Computed properties of Sc5AlN6 (Cm)

Sc5AlN6 was derived from Ga5AlN6 (Cm; itself made from GaN by substitution) by replacing Ga by Sc.

How was it computed?
We optimised the atoms and lattice with plane-wave PBEsol in VASP, keeping the symmetry. We then ran the hybrid HSE06 (VASP) on the result. For comparison we relaxed it with the machine-learned potential PET-OMAD-S.

Computing times, on virtual CPUs of a shared server
Method | k-points | One run
PBEsol (VASP) | 7×7×3 | not given
r2SCAN (GPAW) | 7×7×3 | 21 min on 8 CPUs
HSE06 (VASP) | 4×4×2 | not given
PET-OMAD-S | n/a | under 1 s on 1 CPU
One run is the wall time to compute the 12-atom cell from scratch, at fixed geometry with those k-points, plus any analysis of its bands, orbitals and charges, which differs between methods.

The cell's proportions changed by 35% as it relaxed. The HSE06 k-mesh misses a band edge, which was reached by a step of 0.34 eV along the PBEsol bands.

What does the calculation predict?
Property | Method and value
Band gap (eV) | PBEsol gives 0.59, HSE06 gives 1.78
Formation energy (eV/atom) | PBEsol gives −1.810, PET-OMAD-S gives −1.819
Volume per atom (Å³) | PBEsol gives 12.65, PET-OMAD-S gives 12.61
Bulk modulus (GPa) | PBEsol gives 174, PET-OMAD-S gives 166

In PBEsol the gap is indirect; the valence edge is mainly N p; the conduction edge is mainly Sc d.

What is known of its stability?
At 0 K, PBEsol finds no imaginary vibration at the zone centre.

Where are the atoms?
The crystal is monoclinic (Cm). Its primitive cell in POSCAR format:
Sc5AlN6
1.0
0 -3.6094 0
-5.3961 -1.8047 -0.7226
0.9279 0 -7.6727
N Al Sc
6 1 5
Direct
0.1316 0.7367 0.7975
0.7363 0.5275 0.0894
0.4657 0.0685 0.1341
0.0832 0.8336 0.3967
0.798 0.404 0.4617
0.4086 0.1827 0.7443
0.6354 0.7293 0.296
0.2966 0.4069 0.9702
0.5745 0.851 0.9141
0.9125 0.175 0.2453
0.966 0.068 0.6287
0.2416 0.5169 0.5721